Relaxed structures: CoNiGeSi

Films of CoNiGeSi with (010) faces were cut to different thicknesses. Each has the bulk's composition, and bare surfaces. Indices refer to the conventional cell of the ordered crystal (Pmn21). The in-plane lattice was held at the bulk's, and all atoms relaxed.

CoNiGeSi (Pmn21), relaxed in PBE (GPAW):
{"group": "Pmn2_1", "cell": {"a": 3.269, "b": 5.309, "c": 5.872}, "sites": [["Co", "2a", 0, 0.7646, 0.8068], ["Ge", "2a", 0, 0.436, 0.0761], ["Ni", "2a", 0, 0.246, 0.6935], ["Si", "2a", 0, 0.9412, 0.4236]]}

The (010) surface of CoNiGeSi (Pmn21), 5.3 Å film, relaxed in PBE (GPAW):
8
Lattice="5.8723 0 0 0 3.2692 0 0 0 17.6432" pbc="T T F"
Ge 2.508 1.635 6.514
Ni 4.723 1.635 7.515
Co 1.126 0 7.62
Si 3.387 0 8.458
Si 0.451 1.635 9.185
Co 4.063 1.635 10.023
Ni 1.787 0 10.128
Ge 5.444 0 11.129

The (010) surface of CoNiGeSi (Pmn21), 10.6 Å film, relaxed in PBE (GPAW):
16
Lattice="5.8723 0 0 0 3.2692 0 0 0 22.9665" pbc="T T F"
Ge 2.503 1.635 6.54
Ni 4.717 1.635 7.519
Co 1.106 0 7.619
Si 3.392 0 8.452
Si 0.446 1.635 9.136
Ni 1.818 0 10.126
Co 4.072 1.635 10.072
Ge 5.435 0 11.135
Ge 2.499 1.635 11.832
Ni 4.754 1.635 12.841
Co 1.136 0 12.895
Si 3.383 0 13.831
Si 0.455 1.635 14.515
Co 4.042 1.635 15.347
Ni 1.781 0 15.447
Ge 5.439 0 16.427

The (010) surface of CoNiGeSi (Pmn21), 16.0 Å film, relaxed in PBE (GPAW):
24
Lattice="5.8723 0 0 0 3.2692 0 0 0 28.2899" pbc="T T F"
Ge 2.494 1.635 6.557
Ni 4.71 1.635 7.533
Co 1.094 0 7.623
Si 3.388 0 8.463
Si 0.449 1.635 9.136
Ni 1.816 0 10.135
Co 4.076 1.635 10.09
Ge 5.438 0 11.138
Ge 2.494 1.635 11.828
Ni 4.745 1.635 12.837
Co 1.142 0 12.905
Si 3.388 0 13.825
Si 0.452 1.635 14.464
Co 4.078 1.635 15.385
Ni 1.809 0 15.453
Ge 5.43 0 16.462
Ge 2.502 1.635 17.152
Co 1.139 0 18.2
Ni 4.752 1.635 18.155
Si 3.385 0 19.154
Si 0.452 1.635 19.827
Co 4.03 1.635 20.666
Ni 1.774 0 20.756
Ge 5.43 0 21.733
